Relaxed structures: Fe7Mn3

Shear strain was applied to Fe7Mn3 between [0001] and [11-20]. The strain is the decrease of the right angle between them, in hundredths of a radian. Only the atoms relaxed in the strained cells.

Fe7Mn3 (P3m1), +2.25% shear strain between [0001] and [11-20], relaxed in r2SCAN (VASP):
10
Lattice="0.0137 1.222 -2.1165 0.0137 1.222 2.1165 19.3859 0.2183 0" pbc="T T T"
Fe 2.956 1.262 -0.705
Fe 6.8 1.302 -0.705
Mn 10.671 1.342 -0.705
Fe 14.539 1.38 -0.705
Mn 18.394 1.414 -0.706
Mn 1.023 1.248 0.705
Fe 4.885 1.282 0.705
Fe 8.73 1.323 0.705
Fe 12.607 1.359 0.705
Fe 16.462 1.399 0.705

Fe7Mn3 (P3m1), +2.25% shear strain between [0001] and [11-20], relaxed in PBEsol (VASP):
10
Lattice="0.0137 1.2182 -2.1101 0.0137 1.2182 2.1101 19.3372 0.2176 0" pbc="T T T"
Fe 2.946 1.256 -0.703
Fe 6.783 1.297 -0.703
Mn 10.644 1.337 -0.703
Fe 14.503 1.377 -0.702
Mn 18.352 1.414 -0.702
Mn 1.016 1.24 0.702
Fe 4.87 1.277 0.702
Fe 8.709 1.319 0.703
Fe 12.577 1.356 0.703
Fe 16.422 1.397 0.703

Fe7Mn3 (P3m1), +4.5% shear strain between [0001] and [11-20], relaxed in r2SCAN (VASP):
10
Lattice="0.0275 1.222 -2.1165 0.0275 1.222 2.1165 19.3859 0.4365 0" pbc="T T T"
Fe 2.968 1.308 -0.705
Fe 6.814 1.383 -0.704
Mn 10.686 1.461 -0.703
Fe 14.552 1.535 -0.702
Mn 18.404 1.595 -0.703
Mn 1.04 1.284 0.703
Fe 4.9 1.346 0.702
Fe 8.744 1.424 0.702
Fe 12.62 1.495 0.704
Fe 16.476 1.571 0.706

Fe7Mn3 (P3m1), +4.5% shear strain between [0001] and [11-20], relaxed in PBEsol (VASP):
10
Lattice="0.0274 1.2182 -2.1101 0.0274 1.2182 2.1101 19.3372 0.4352 0" pbc="T T T"
Fe 2.959 1.295 -0.703
Fe 6.797 1.377 -0.702
Mn 10.658 1.457 -0.701
Fe 14.517 1.536 -0.7
Mn 18.364 1.606 -0.699
Mn 1.032 1.264 0.7
Fe 4.884 1.336 0.7
Fe 8.723 1.419 0.7
Fe 12.59 1.493 0.702
Fe 16.437 1.575 0.703

Fe7Mn3 (P3m1), +6.75% shear strain between [0001] and [11-20], relaxed in r2SCAN (VASP):
10
Lattice="0.0412 1.222 -2.1165 0.0412 1.222 2.1165 19.3859 0.6548 0" pbc="T T T"
Fe 2.983 1.367 -0.709
Fe 6.829 1.47 -0.705
Mn 10.7 1.581 -0.7
Fe 14.564 1.681 -0.694
Mn 18.41 1.759 -0.693
Mn 1.061 1.336 0.694
Fe 4.915 1.418 0.695
Fe 8.758 1.526 0.697
Fe 12.632 1.626 0.705
Fe 16.489 1.729 0.711

Fe7Mn3 (P3m1), +6.75% shear strain between [0001] and [11-20], relaxed in PBEsol (VASP):
10
Lattice="0.0411 1.2182 -2.1101 0.0411 1.2182 2.1101 19.3372 0.6528 0" pbc="T T T"
Fe 2.972 1.34 -0.704
Fe 6.812 1.459 -0.701
Mn 10.672 1.576 -0.699
Fe 14.529 1.69 -0.694
Mn 18.373 1.788 -0.692
Mn 1.05 1.299 0.693
Fe 4.899 1.399 0.694
Fe 8.737 1.52 0.696
Fe 12.602 1.628 0.701
Fe 16.45 1.746 0.706
